Crystal record: ZrNb3FeN5 (Imm2)

This crystal was modelled from TiNb3CrN5 (Imm2; itself made from NbN by substitution) by replacing Ti by Zr, then replacing Cr by Fe.

PBEsol: plane-wave DFT (VASP), gave the structure
PET-OMat-S: machine-learned potential, relaxed for itself

Computing times, on virtual CPUs of a shared AMD EPYC server
Method | k-points | One run
PBEsol (VASP) | 9×9×9 | not given
r2SCAN (Quantum ESPRESSO) | 9×9×9 | 38 min on 16 CPUs
TM (VASP) | 9×9×9 | not given
PET-OMat-S | n/a | under 1 s on 1 CPU
One run is the wall time to compute the 10-atom cell from scratch, at fixed geometry with those k-points, plus any analysis of its bands, orbitals and charges, which differs between methods.

The density of states is a broadened average over interpolated bands, and can be 20% or more from the value at the Fermi level itself. The spins were started parallel, and another order may lie lower.

data_ZrNb3FeN5
_symmetry_space_group_name_H-M 'Imm2'
_symmetry_Int_Tables_number 44
_cell_length_a 3.107
_cell_length_b 4.321
_cell_length_c 15.698
_cell_angle_alpha 90
_cell_angle_beta 90
_cell_angle_gamma 90
loop_
_atom_site_label
_atom_site_fract_x
_atom_site_fract_y
_atom_site_fract_z
N1 0 0 0.0008
N2 0 0 0.6026
N3 0 0 0.1941
N4 0 0 0.8009
N5 0 0 0.3934
Zr1 0 0.5 0.4003
Fe1 0 0.5 0.2195
Nb1 0 0.5 0.0036
Nb2 0.5 0 0.0978
Nb3 0.5 0 0.2871

Property | PBEsol | PET-OMat-S
Formation energy (eV/atom) | −1.119 | −0.918
Spin moment per atom (μB) | 0.24 | n/a
Volume per atom (Å³) | 10.54 | 11.03
Density of states at E_F (states/eV per atom) | 0.38 | n/a

It has no band gap in PBEsol, and the states at the Fermi level are mainly Fe d and Nb d.

At 0 K, PET-OMat-S finds it unstable, with imaginary vibration at the zone centre (down to 63i cm⁻¹).